Relaxed structures: Sn2TiO4

In Sn2TiO4, every Ti atom was replaced by Zr or Hf. Each began in the structure of Sn2TiO4, and the atoms and the lattice relaxed within its symmetry.

Sn2TiO4 (P42/mbc), relaxed in HSE06 (our DFT code):
{"group": "P4_2/mbc", "cell": {"a": 8.539, "c": 5.912}, "sites": [["O", "8g", 0.1627, 0.3373, 0.25], ["O", "8h", 0.0979, 0.6173, 0], ["Sn", "8h", 0.1472, 0.1644, 0], ["Ti", "4d", 0, 0.5, 0.25]]}

Sn2TiO4 (P42/mbc), relaxed in vdW-DF3-opt2 (Quantum ESPRESSO):
{"group": "P4_2/mbc", "cell": {"a": 8.533, "c": 5.947}, "sites": [["O", "8g", 0.1634, 0.3366, 0.25], ["O", "8h", 0.0969, 0.6206, 0], ["Sn", "8h", 0.1464, 0.1608, 0], ["Ti", "4d", 0, 0.5, 0.25]]}

Sn2TiO4 (P42/mbc), relaxed in r2SCAN+D3(BJ)-ATM (our DFT code):
{"group": "P4_2/mbc", "cell": {"a": 8.497, "c": 5.905}, "sites": [["O", "8g", 0.1638, 0.3362, 0.25], ["O", "8h", 0.0979, 0.62, 0], ["Sn", "8h", 0.1472, 0.1622, 0], ["Ti", "4d", 0, 0.5, 0.25]]}

Sn2TiO4 (P42/mbc), relaxed in B3LYP (our DFT code):
{"group": "P4_2/mbc", "cell": {"a": 8.672, "c": 5.994}, "sites": [["O", "8g", 0.1618, 0.3382, 0.25], ["O", "8h", 0.0979, 0.6148, 0], ["Sn", "8h", 0.149, 0.1669, 0], ["Ti", "4d", 0, 0.5, 0.25]]}

Sn2ZrO4 (P42/mbc), relaxed in PBEsol (our DFT code):
{"group": "P4_2/mbc", "cell": {"a": 8.72, "c": 6.324}, "sites": [["O", "8g", 0.1702, 0.3298, 0.25], ["O", "8h", 0.0991, 0.6236, 0], ["Sn", "8h", 0.152, 0.1665, 0], ["Zr", "4d", 0, 0.5, 0.25]]}

Sn2ZrO4 (P42/mbc), relaxed in r2SCAN (our DFT code):
{"group": "P4_2/mbc", "cell": {"a": 8.785, "c": 6.328}, "sites": [["O", "8g", 0.1701, 0.3299, 0.25], ["O", "8h", 0.1006, 0.6219, 0], ["Sn", "8h", 0.154, 0.1679, 0], ["Zr", "4d", 0, 0.5, 0.25]]}

Sn2ZrO4 (P42/mbc), relaxed in r2SCAN+D3(BJ)-ATM (our DFT code):
{"group": "P4_2/mbc", "cell": {"a": 8.744, "c": 6.313}, "sites": [["O", "8g", 0.1705, 0.3295, 0.25], ["O", "8h", 0.1004, 0.623, 0], ["Sn", "8h", 0.1531, 0.1668, 0], ["Zr", "4d", 0, 0.5, 0.25]]}

Sn2ZrO4 (P42/mbc), relaxed in B3LYP (our DFT code):
{"group": "P4_2/mbc", "cell": {"a": 8.937, "c": 6.401}, "sites": [["O", "8g", 0.1684, 0.3316, 0.25], ["O", "8h", 0.1014, 0.617, 0], ["Sn", "8h", 0.1559, 0.1713, 0], ["Zr", "4d", 0, 0.5, 0.25]]}

Sn2HfO4 (P42/mbc), relaxed in PBEsol (our DFT code):
{"group": "P4_2/mbc", "cell": {"a": 8.708, "c": 6.274}, "sites": [["Hf", "4d", 0, 0.5, 0.25], ["O", "8g", 0.1694, 0.3306, 0.25], ["O", "8h", 0.0995, 0.623, 0], ["Sn", "8h", 0.1512, 0.1659, 0]]}

Sn2HfO4 (P42/mbc), relaxed in vdW-DF3-opt2 (Quantum ESPRESSO):
{"group": "P4_2/mbc", "cell": {"a": 8.753, "c": 6.304}, "sites": [["Hf", "4d", 0, 0.5, 0.25], ["O", "8g", 0.1691, 0.3309, 0.25], ["O", "8h", 0.0996, 0.6222, 0], ["Sn", "8h", 0.1508, 0.1651, 0]]}

Sn2HfO4 (P42/mbc), relaxed in r2SCAN+D3(BJ)-ATM (our DFT code):
{"group": "P4_2/mbc", "cell": {"a": 8.726, "c": 6.258}, "sites": [["Hf", "4d", 0, 0.5, 0.25], ["O", "8g", 0.1695, 0.3305, 0.25], ["O", "8h", 0.1006, 0.6222, 0], ["Sn", "8h", 0.1522, 0.1662, 0]]}

Sn2HfO4 (P42/mbc), relaxed in B3LYP (our DFT code):
{"group": "P4_2/mbc", "cell": {"a": 8.92, "c": 6.363}, "sites": [["Hf", "4d", 0, 0.5, 0.25], ["O", "8g", 0.1677, 0.3323, 0.25], ["O", "8h", 0.1015, 0.6167, 0], ["Sn", "8h", 0.1551, 0.1708, 0]]}

Sn2ZrO4 (P42/mbc), held on the lattice of Sn2TiO4, relaxed in HSE06 (our DFT code):
{"group": "P4_2/mbc", "cell": {"a": 8.539, "c": 5.913}, "sites": [["O", "8g", 0.1718, 0.3282, 0.25], ["O", "8h", 0.1003, 0.6337, 0], ["Sn", "8h", 0.1468, 0.1577, 0], ["Zr", "4d", 0, 0.5, 0.25]]}

Sn2ZrO4 (P42/mbc), held on the lattice of Sn2TiO4, relaxed in PBEsol (our DFT code):
{"group": "P4_2/mbc", "cell": {"a": 8.477, "c": 5.911}, "sites": [["O", "8g", 0.1727, 0.3273, 0.25], ["O", "8h", 0.0968, 0.6389, 0], ["Sn", "8h", 0.1457, 0.1546, 0], ["Zr", "4d", 0, 0.5, 0.25]]}

Sn2ZrO4 (P42/mbc), held on the lattice of Sn2TiO4, relaxed in r2SCAN (our DFT code):
{"group": "P4_2/mbc", "cell": {"a": 8.535, "c": 5.922}, "sites": [["O", "8g", 0.1723, 0.3277, 0.25], ["O", "8h", 0.0991, 0.6361, 0], ["Sn", "8h", 0.1474, 0.1567, 0], ["Zr", "4d", 0, 0.5, 0.25]]}

Sn2ZrO4 (P42/mbc), held on the lattice of Sn2TiO4, relaxed in r2SCAN+D3(BJ)-ATM (our DFT code):
{"group": "P4_2/mbc", "cell": {"a": 8.497, "c": 5.906}, "sites": [["O", "8g", 0.1727, 0.3273, 0.25], ["O", "8h", 0.0985, 0.6377, 0], ["Sn", "8h", 0.1467, 0.1557, 0], ["Zr", "4d", 0, 0.5, 0.25]]}

Sn2ZrO4 (P42/mbc), held on the lattice of Sn2TiO4, relaxed in B3LYP (our DFT code):
{"group": "P4_2/mbc", "cell": {"a": 8.671, "c": 5.994}, "sites": [["O", "8g", 0.1707, 0.3293, 0.25], ["O", "8h", 0.1022, 0.629, 0], ["Sn", "8h", 0.1482, 0.1599, 0], ["Zr", "4d", 0, 0.5, 0.25]]}
